Relaxed structures: Pb2FeTaO6

In Pb2FeTaO6, the spins of the Fe atoms were started parallel, alternating in sign from one plane of Fe to the next, or absent. The atoms, the lattice and the sizes of the moments relaxed in each state.

Pb2FeTaO6 (Fm-3m), spins ferromagnetic, relaxed in r2SCAN:
{"group": "Fm-3m", "cell": {"a": 8.0}, "sites": [["Fe", "4b", 0, 0, 0.5], ["O", "24e", 0, 0, 0.248], ["Pb", "8c", 0.25, 0.25, 0.25], ["Ta", "4a", 0, 0, 0]]}

Pb2FeTaO6 (Fm-3m), spins ferromagnetic, relaxed in PBEsol (doubtful):
{"group": "Fm-3m", "cell": {"a": 7.795}, "sites": [["Fe", "4b", 0, 0, 0.5], ["O", "24e", 0, 0, 0.255], ["Pb", "8c", 0.25, 0.25, 0.25], ["Ta", "4a", 0, 0, 0]]}

Pb2FeTaO6 (Fm-3m), spins alternating (001) planes, relaxed in r2SCAN:
{"group": "Fm-3m", "cell": {"a": 8.0}, "sites": [["Fe", "4b", 0, 0, 0.5], ["O", "24e", 0, 0, 0.248], ["Pb", "8c", 0.25, 0.25, 0.25], ["Ta", "4a", 0, 0, 0]]}

Pb2FeTaO6 (started in Fm-3m), spins alternating (001) planes, relaxed in PBEsol:
{"group": "I4/mmm", "cell": {"a": 5.637, "c": 7.967}, "sites": [["Fe", "2b", 0, 0, 0.5], ["O", "4e", 0, 0, 0.2486], ["O", "8h", 0.2486, 0.2486, 0], ["Pb", "4d", 0, 0.5, 0.25], ["Ta", "2a", 0, 0, 0]]}

Pb2FeTaO6 (started in Fm-3m), spins alternating (111) planes, relaxed in r2SCAN:
{"group": "R-3m", "cell": {"a": 5.656, "c": 13.853}, "sites": [["Fe", "3b", 0, 0, 0.5], ["O", "18h", 0.0026, 0.5013, 0.7493], ["Pb", "6c", 0, 0, 0.2501], ["Ta", "3a", 0, 0, 0]]}

Pb2FeTaO6 (started in Fm-3m), spins alternating (111) planes, relaxed in PBEsol:
{"group": "R-3m", "cell": {"a": 5.637, "c": 13.803}, "sites": [["Fe", "3b", 0, 0, 0.5], ["O", "18h", 0.0018, 0.5009, 0.7495], ["Pb", "6c", 0, 0, 0.2502], ["Ta", "3a", 0, 0, 0]]}

Pb2FeTaO6 (Fm-3m), no spin, relaxed in r2SCAN:
{"group": "Fm-3m", "cell": {"a": 7.838}, "sites": [["Fe", "4b", 0, 0, 0.5], ["O", "24e", 0, 0, 0.2536], ["Pb", "8c", 0.25, 0.25, 0.25], ["Ta", "4a", 0, 0, 0]]}

Pb2FeTaO6 (Fm-3m), no spin, relaxed in PBEsol:
{"group": "Fm-3m", "cell": {"a": 7.792}, "sites": [["Fe", "4b", 0, 0, 0.5], ["O", "24e", 0, 0, 0.2551], ["Pb", "8c", 0.25, 0.25, 0.25], ["Ta", "4a", 0, 0, 0]]}
